Tl6TaNbSe8 (P-43m)

Tl6TaNbSe8 was derived from Tl3VSe4 (I-43m) by replacing V by Nb, then replacing 50% of the Nb by Ta in an ordered pattern.

How was it computed?
We optimised the atoms and lattice with plane-wave PBE in VASP, keeping the symmetry. We then ran the hybrid HSEsol (VASP) and r2SCAN (VASP) on the result. For comparison we relaxed it with the machine-learned potential PET-MAD-S 1.6.

Computing times, on virtual CPUs of a shared server
Method | k-points | One run
PBE (VASP) | 4×4×4 | 2.7 min on 6 CPUs
r2SCAN (VASP) | 4×4×4 | 4.9 min on 6 CPUs
HSEsol (VASP) | 2×2×2 | 3.5 min on 12 CPUs
PET-MAD-S 1.6 | n/a | under 1 s on 1 CPU
One run is the wall time to compute the 16-atom cell from scratch, at fixed geometry with those k-points, plus any analysis of its bands, orbitals and charges, which differs between methods.

Spin-orbit coupling is left out of the properties listed below, though the crystal holds Tl.

Where are the atoms?
The crystal is cubic, P-43m (No. 215), with a = 8.054 Å. Its sites are Ta 1a (0, 0, 0); Nb 1b (1/2, 1/2, 1/2); Se 4e (0.327, 0.327, 0.673), 4e (0.173, 0.173, 0.173); Tl 3d (0, 0, 1/2), 3c (0, 1/2, 1/2).

What does the calculation predict?
Property | Method and value
Band gap (eV) | PBE gives 2.14, HSEsol gives 2.83, r2SCAN gives 2.40
Formation energy (eV/atom) | PBE gives −0.601, PET-MAD-S 1.6 gives −0.730
Volume per atom (Å³) | PBE gives 32.66, PET-MAD-S 1.6 gives 31.66
Bulk modulus (GPa) | PET-MAD-S 1.6 gives 22
Harmonic-mean electron mass (m_e) | PBE gives 1.218, r2SCAN gives 1.204

In PBE the gap is direct in this ordered cell; the valence edge is mainly Se p; the conduction edge is mainly Nb d.

What is known of its stability?
At 0 K, PET-MAD-S 1.6 finds no imaginary vibration at the zone centre.